Relaxed structures: MoReS4

In a sheet of MoReS4, every Re atom was replaced by Ta, W or Pt. Each began in the structure of MoReS4, and the atoms and the in-plane lattice relaxed within its symmetry.

A sheet of MoPtS4, unstable to distortion according to a learned potential, relaxed in PBE (VASP):
6
Lattice="3.2548 0 0 0 5.8009 0 0 0 16.3024" pbc="T T F"
S 1.627 0.87 6.532
S 0 4.002 6.727
Mo 0 0.168 8.151
Pt 1.627 2.657 8.151
S 0 4.002 9.575
S 1.627 0.87 9.771

A sheet of MoTaS4, held on the lattice of MoReS4, relaxed in PBE (VASP):
6
Lattice="3.1427 0 0 0 5.562 0 0 0 16.2724" pbc="T T F"
S 0 3.732 6.54
S 1.571 0.905 6.556
Ta 1.571 2.784 8.136
Mo 0 5.556 8.136
S 1.571 0.905 9.717
S 0 3.732 9.732
